Relaxed structures: HfO2

Films of HfO2 with (001) faces were cut to different thicknesses. Each has the bulk's composition, and bare surfaces. The in-plane lattice was held at the bulk's, and all atoms relaxed.

The (001) surface of HfO2 (P21/c), 5.2 Å film, relaxed in PBE (Quantum ESPRESSO):
12
Lattice="5.1638 0 0 0 5.2084 0 0 0 18.0125" pbc="T T F"
O 0.503 1.714 6.76
O 3.085 4.318 6.76
Hf 1.761 0.44 7.605
Hf 4.343 3.044 7.605
O 3.247 1.547 8.394
O 0.665 4.151 8.394
O 1.137 1.057 9.619
O 3.719 3.661 9.619
Hf 2.622 2.165 10.408
Hf 0.04 4.769 10.408
O 3.881 0.89 11.253
O 1.299 3.494 11.253

The (001) surface of HfO2 (P21/c), 7.9 Å film, relaxed in PBE (Quantum ESPRESSO):
18
Lattice="5.1638 0 0 0 5.2084 0 0 0 20.6371" pbc="T T F"
O 0.427 1.61 6.681
O 3.009 4.215 6.681
Hf 1.68 0.34 7.538
Hf 4.262 2.944 7.538
O 3.17 1.443 8.354
O 0.588 4.047 8.354
O 0.953 1.068 9.481
O 3.535 3.672 9.481
Hf 2.417 2.166 10.319
Hf 4.999 4.77 10.319
O 3.881 1.068 11.157
O 1.299 3.672 11.156
O 1.664 1.443 12.283
O 4.245 4.047 12.283
Hf 3.154 0.34 13.099
Hf 0.572 2.944 13.099
O 4.407 1.61 13.957
O 1.825 4.215 13.956

The (001) surface of HfO2 (P21/c), 10.5 Å film, relaxed in PBE (Quantum ESPRESSO):
24
Lattice="5.1638 0 0 0 5.2084 0 0 0 23.2617" pbc="T T F"
O 0.358 1.731 6.621
O 2.94 4.336 6.621
Hf 1.61 0.463 7.481
Hf 4.192 3.067 7.481
O 3.104 1.562 8.303
O 0.522 4.166 8.303
O 0.877 1.196 9.409
O 3.46 3.8 9.409
Hf 2.35 2.282 10.261
Hf 4.932 4.886 10.261
O 3.8 1.173 11.129
O 1.219 3.777 11.129
O 1.483 1.431 12.132
O 4.066 4.036 12.132
Hf 2.934 0.322 13.001
Hf 0.352 2.927 13.001
O 4.406 1.409 13.852
O 1.825 4.013 13.852
O 2.18 1.042 14.958
O 4.762 3.646 14.958
Hf 3.674 2.141 15.781
Hf 1.092 4.746 15.781
O 4.926 0.873 16.641
O 2.344 3.477 16.641
